Crystal record: AgCoSbF6 (P42nm)

The starting structure is that of LiMnVF6 (P42nm), with Mn replaced by Co, V replaced by Sb, and Li replaced by Ag.

Method
VASP relaxed the atoms and the lattice in PBE+U, with PBE PAW potentials (F, Co, Ag, Sb), a 520 eV cutoff, Gaussian smearing of 0.05 eV, U = 3.32 eV on Co d and 4×4×2 k-points along the computed cell's own vectors. r2SCAN was run once at that geometry, with no U, from the same starting spins. The spins are collinear and spin–orbit coupling is left out, so no moment has an orbital part. An atom's moment is the part within a sphere round it, so the atoms' moments needn't add up to the cell's. In a test, such moments on V to Ni lay typically 0.2 to 0.4 μB from measured ordered moments. In a test, a search of spin orders like the one below ended with antiparallel spins for three in four known antiferromagnets, and with parallel ones for seven in eight ferromagnets.

Computing times, on virtual CPUs of a shared Intel Xeon server
Method | k-points | Work | Runs | Total CPU time
PBE+U (VASP) | 4×4×2 | 1 cell of 18 atoms, relaxed | 4 | 64 min
r2SCAN (VASP) | 4×4×2 | 1 cell of 18 atoms, fixed geometry | 1 | 49 min
A total includes any relaxation, mostly from another method's geometry, and further runs for band edges, spin states, other properties or references, whose cells and meshes can differ.

The PBE+U formation energy is against the pure elements, each relaxed by the same method but with no U on Co. It includes the fitted corrections of Wang et al. (2021) that the Materials Project uses: −0.462 eV for each F and −1.638 eV for each Co. In a test on known compounds, such values lay typically 0.05 eV per atom from measured enthalpies, and over 0.18 in one case of ten. It doesn't show whether the crystal is stable against other compounds.

Structure
The crystal is tetragonal, P42nm (No. 102), with a = 5.325 Å, c = 9.997 Å. These and the sites are of the conventional cell, and the computed one has 18 atoms.

Element | Site | Position | Spin moment in PBE+U (μB) | Spin moment in r2SCAN (μB)
F | 4c | 0.2632, 0.2632, 0.0127 | 0.03 | 0.02
F | 4c | 0.3305, 0.3305, 0.3318 | 0.02 | 0.03
F | 4c | 0.2046, 0.7954, 0.1505 | 0.02 | 0.04
Co | 2a | 0, 0, 0.0042 | 2.79 | 2.75
Ag | 2a | 0, 0, 0.3419 | 0.00 | 0.01
Sb | 2a | 0, 0, 0.6598 | 0.01 | 0.02

Results
Net spin moment of the 18-atom cell: PBE+U gives 6.00 μB, r2SCAN gives 6.01 μB
Formation energy: PBE+U gives −2.210 eV/atom
Volume: PBE+U gives 15.75 Å³ per atom

In PBE+U the state given has parallel spins, and a gap at the computed k-points. Its spins started with sizes of 4 μB on Co. The crystal was first relaxed from a start with parallel spins, and one other pattern of signs was then tried at that geometry. The first state is the one given. The other had antiparallel spins that cancel, and lay within 1 meV per atom of Co of it, above or below. So small a difference leaves the true order open. The relaxation kept the symmetry of the atoms and their starting spins. Any distortions of under 0.02 Å were then averaged out.